Relaxed structures: Lu2Sn2O7

In Lu2Sn2O7, every Lu atom was replaced by Sc or Dy. Each began in the structure of Lu2Sn2O7, and the atoms and the lattice relaxed within its symmetry.

Lu2Sn2O7 (Fd-3m), relaxed in PBEsol (VASP):
{"group": "Fd-3m", "origin": 2, "cell": {"a": 10.248}, "sites": [["Lu", "16d", 0, 0, 0.5], ["O", "8b", 0.125, 0.125, 0.625], ["O", "48f", 0.0935, 0.375, 0.375], ["Sn", "16c", 0, 0, 0]]}
